Relaxed structures: Ti2Al

In Ti2Al, one Al atom in 9 was replaced by Zn, Cd or Pb. All runs used one cell of 27 atoms, in which the atoms and the lattice relaxed.

Ti2Al (I4/mmm), relaxed in r2SCAN+SOC:
{"group": "I4/mmm", "cell": {"a": 3.172, "c": 9.884}, "sites": [["Al", "2a", 0, 0, 0], ["Ti", "4e", 0, 0, 0.3333]]}

Ti2Al (I4/mmm), relaxed in HSE06:
{"group": "I4/mmm", "cell": {"a": 3.151, "c": 9.922}, "sites": [["Al", "2a", 0, 0, 0], ["Ti", "4e", 0, 0, 0.3331]]}

Zn substituting for Al in Ti2Al (I4/mmm), 1 in 9, relaxed in r2SCAN:
{"group": "I4/mmm", "cell": {"a": 9.485, "c": 9.921}, "sites": [["Al", "8h", 0.1784, 0.1784, 0.5], ["Al", "8i", 0, 0.324, 0], ["Ti", "4e", 0, 0, 0.3528], ["Ti", "16m", 0.1603, 0.1603, 0.175], ["Ti", "16n", 0, 0.3364, 0.3372], ["Zn", "2a", 0, 0, 0]]}

Zn substituting for Al in Ti2Al (I4/mmm), 1 in 9, relaxed in PBEsol:
{"group": "I4/mmm", "cell": {"a": 9.399, "c": 9.905}, "sites": [["Al", "8h", 0.1839, 0.1839, 0.5], ["Al", "8i", 0, 0.3161, 0], ["Ti", "4e", 0, 0, 0.3624], ["Ti", "16m", 0.1577, 0.1577, 0.1818], ["Ti", "16n", 0, 0.3405, 0.3405], ["Zn", "2a", 0, 0, 0]]}

Zn substituting for Al in Ti2Al (I4/mmm), 1 in 9, relaxed in r2SCAN+SOC:
{"group": "I4/mmm", "cell": {"a": 9.482, "c": 9.929}, "sites": [["Al", "8h", 0.1784, 0.1784, 0.5], ["Al", "8i", 0, 0.3241, 0], ["Ti", "4e", 0, 0, 0.3528], ["Ti", "16m", 0.1603, 0.1603, 0.1749], ["Ti", "16n", 0, 0.3363, 0.3372], ["Zn", "2a", 0, 0, 0]]}

Zn substituting for Al in Ti2Al (I4/mmm), 1 in 9, relaxed in HSE06:
{"group": "I4/mmm", "cell": {"a": 9.441, "c": 9.941}, "sites": [["Al", "8h", 0.1767, 0.1767, 0.5], ["Al", "8i", 0, 0.3253, 0], ["Ti", "4e", 0, 0, 0.3498], ["Ti", "16m", 0.1612, 0.1612, 0.1742], ["Ti", "16n", 0, 0.3356, 0.3363], ["Zn", "2a", 0, 0, 0]]}

Cd substituting for Al in Ti2Al (I4/mmm), 1 in 9, relaxed in r2SCAN:
{"group": "I4/mmm", "cell": {"a": 9.535, "c": 9.96}, "sites": [["Al", "8h", 0.1782, 0.1782, 0.5], ["Al", "8i", 0, 0.3221, 0], ["Cd", "2a", 0, 0, 0], ["Ti", "4e", 0, 0, 0.3528], ["Ti", "16m", 0.1631, 0.1631, 0.1786], ["Ti", "16n", 0, 0.3378, 0.3384]]}

Cd substituting for Al in Ti2Al (I4/mmm), 1 in 9, relaxed in PBEsol:
{"group": "I4/mmm", "cell": {"a": 9.455, "c": 9.926}, "sites": [["Al", "8h", 0.1827, 0.1827, 0.5], ["Al", "8i", 0, 0.3163, 0], ["Cd", "2a", 0, 0, 0], ["Ti", "4e", 0, 0, 0.3605], ["Ti", "16m", 0.1608, 0.1608, 0.1843], ["Ti", "16n", 0, 0.3411, 0.341]]}

Cd substituting for Al in Ti2Al (I4/mmm), 1 in 9, relaxed in r2SCAN+SOC:
{"group": "I4/mmm", "cell": {"a": 9.53, "c": 9.968}, "sites": [["Al", "8h", 0.1779, 0.1779, 0.5], ["Al", "8i", 0, 0.3223, 0], ["Cd", "2a", 0, 0, 0], ["Ti", "4e", 0, 0, 0.3524], ["Ti", "16m", 0.1632, 0.1632, 0.1782], ["Ti", "16n", 0, 0.3377, 0.3384]]}

Cd substituting for Al in Ti2Al (I4/mmm), 1 in 9, relaxed in HSE06:
{"group": "I4/mmm", "cell": {"a": 9.483, "c": 9.985}, "sites": [["Al", "8h", 0.1759, 0.1759, 0.5], ["Al", "8i", 0, 0.3242, 0], ["Cd", "2a", 0, 0, 0], ["Ti", "4e", 0, 0, 0.349], ["Ti", "16m", 0.164, 0.164, 0.177], ["Ti", "16n", 0, 0.3367, 0.3371]]}

Pb substituting for Al in Ti2Al (I4/mmm), 1 in 9, relaxed in r2SCAN:
{"group": "I4/mmm", "cell": {"a": 9.713, "c": 9.656}, "sites": [["Al", "8h", 0.1604, 0.1604, 0.5], ["Al", "8i", 0, 0.3432, 0], ["Pb", "2a", 0, 0, 0], ["Ti", "4e", 0, 0, 0.3255], ["Ti", "16m", 0.1722, 0.1722, 0.1644], ["Ti", "16n", 0, 0.3306, 0.3298]]}

Pb substituting for Al in Ti2Al (I4/mmm), 1 in 9, relaxed in PBEsol:
{"group": "I4/mmm", "cell": {"a": 9.666, "c": 9.561}, "sites": [["Al", "8h", 0.1593, 0.1593, 0.5], ["Al", "8i", 0, 0.3439, 0], ["Pb", "2a", 0, 0, 0], ["Ti", "4e", 0, 0, 0.3228], ["Ti", "16m", 0.1727, 0.1727, 0.1641], ["Ti", "16n", 0, 0.3302, 0.3288]]}

Pb substituting for Al in Ti2Al (I4/mmm), 1 in 9, relaxed in r2SCAN+SOC:
{"group": "I4/mmm", "cell": {"a": 9.713, "c": 9.649}, "sites": [["Al", "8h", 0.1606, 0.1606, 0.5], ["Al", "8i", 0, 0.3434, 0], ["Pb", "2a", 0, 0, 0], ["Ti", "4e", 0, 0, 0.3258], ["Ti", "16m", 0.172, 0.172, 0.1644], ["Ti", "16n", 0, 0.3305, 0.3297]]}

Pb substituting for Al in Ti2Al (I4/mmm), 1 in 9, relaxed in HSE06:
{"group": "I4/mmm", "cell": {"a": 9.635, "c": 9.721}, "sites": [["Al", "8h", 0.1612, 0.1612, 0.5], ["Al", "8i", 0, 0.3421, 0], ["Pb", "2a", 0, 0, 0], ["Ti", "4e", 0, 0, 0.3266], ["Ti", "16m", 0.172, 0.172, 0.165], ["Ti", "16n", 0, 0.331, 0.3303]]}
